Crystal record: Li2Mn3BiO8 (R-3m)

The starting structure is that of Li2V3SbO8 (R-3m), with V replaced by Mn, and Sb replaced by Bi.

Method
VASP relaxed the atoms and the lattice in PBE+U, with PBE PAW potentials (Li_sv, O, Mn_pv, Bi), a 520 eV cutoff, Gaussian smearing of 0.05 eV, U = 3.9 eV on Mn d and 4×4×4 k-points along the computed cell's own vectors. r2SCAN was run once at that geometry, with no U, from the same starting spins. The spins are collinear and spin–orbit coupling is left out, so no moment has an orbital part. An atom's moment is the part within a sphere round it, so the atoms' moments needn't add up to the cell's. In a test, such moments on V to Ni lay typically 0.2 to 0.4 μB from measured ordered moments. In a test, a search of spin orders like the one below ended with antiparallel spins for three in four known antiferromagnets, and with parallel ones for seven in eight ferromagnets.

Computing times, on virtual CPUs of a shared server
Method | k-points | Work | Runs | Total CPU time
PBE+U (VASP) | 4×4×4 | 1 cell of 28 atoms, relaxed | 8 | 3.6 h
r2SCAN (VASP) | 4×4×4 | 1 cell of 28 atoms, fixed geometry | 1 | 58 min
A total includes any relaxation, mostly from another method's geometry, and further runs for band edges, spin states, other properties or references, whose cells and meshes can differ.

A machine-learned potential finds that the relaxed structure, once disturbed, distorts and gains about 19 meV per atom or more. In a metal, r2SCAN tends to overstate moments. The PBE+U formation energy is against the pure elements, each relaxed by the same method but with no U on Mn. It includes the fitted corrections of Wang et al. (2021) that the Materials Project uses: −0.687 eV for each O and −1.668 eV for each Mn. In a test on known compounds, such values lay typically 0.05 eV per atom from measured enthalpies, and over 0.18 in one case of ten. It doesn't show whether the crystal is stable against other compounds.

Structure
The crystal is trigonal (R-3m). Its 28-atom cell in extended XYZ format, in Å:
28
Lattice="3.0212 -5.2329 0 3.0212 5.2329 0 0 3.4886 10.653" pbc="T T T"
Li 3.021 1.744 3.421
Li 3.021 5.233 1.905
Li 3.021 -1.744 8.748
Li 3.021 1.744 7.232
O 3.021 1.744 0.893
O 3.021 5.233 4.434
O 1.594 4.409 9.37
O 4.448 4.409 9.37
O 3.021 6.881 9.37
O 3.021 3.585 6.609
O 4.615 0.824 6.609
O 1.427 0.824 6.609
O 3.021 -1.744 6.22
O 3.021 1.744 9.76
O 4.615 2.665 4.044
O 1.427 2.665 4.044
O 3.021 -0.096 4.044
O 3.021 -3.392 1.283
O 1.594 -0.92 1.283
O 4.448 -0.92 1.283
Mn 0 1.744 5.327
Mn 1.511 -0.872 5.327
Mn 1.511 4.361 5.327
Mn 3.021 0 0
Mn 1.511 2.616 0
Mn 1.511 -2.616 0
Bi 3.021 5.233 7.99
Bi 3.021 -1.744 2.663

Spin moments in μB, in the same order of atoms:
PBE+U: 0.00 0.00 0.00 0.00 0.15 −0.15 −0.02 −0.02 −0.02 0.02 0.02 0.02 −0.15 0.15 0.02 0.02 0.02 −0.02 −0.02 −0.02 3.90 3.90 3.90 −3.90 −3.90 −3.90 0.00 0.00
r2SCAN: 0.00 0.00 0.00 0.00 0.10 −0.10 −0.05 −0.05 −0.05 0.05 0.05 0.05 −0.10 0.10 0.05 0.05 0.05 −0.05 −0.05 −0.05 3.75 3.75 3.75 −3.75 −3.75 −3.75 0.00 0.00

Results
Net spin moment of the 28-atom cell: PBE+U gives 0.00 μB, r2SCAN gives 0.00 μB
Formation energy: PBE+U gives −1.911 eV/atom
Volume: PBE+U gives 12.03 Å³ per atom

In PBE+U the state given has antiparallel spins that cancel, and no gap or one of under 0.1 eV. Its spins started with sizes of 5 μB on Mn. The cell was doubled to hold this order. The crystal was first relaxed from a start with parallel spins, and two other patterns of signs were then tried at that geometry. The lower lay 5 meV per atom of Mn below the first state, so it was relaxed in its turn and is the one given. The first had parallel spins, with a net moment of 23.91 μB for this cell. So small a difference leaves the true order open. The relaxation kept the symmetry of the atoms and their starting spins. Any distortions of under 0.02 Å were then averaged out.